Relaxed structures: Ba2ZrTaO6

In Ba2ZrTaO6, every Ta atom was replaced by Nb or Ru. Each began in the structure of Ba2ZrTaO6, and the atoms and the lattice relaxed within its symmetry.

Ba2ZrRuO6 (P4/mmm), spin-polarized, relaxed in PBE (VASP):
{"group": "P4/mmm", "cell": {"a": 4.153, "c": 8.275}, "sites": [["Ba", "2g", 0, 0, 0.241], ["O", "2e", 0, 0.5, 0.5], ["O", "2f", 0, 0.5, 0], ["O", "2h", 0.5, 0.5, 0.2431], ["Ru", "1c", 0.5, 0.5, 0], ["Zr", "1d", 0.5, 0.5, 0.5]]}
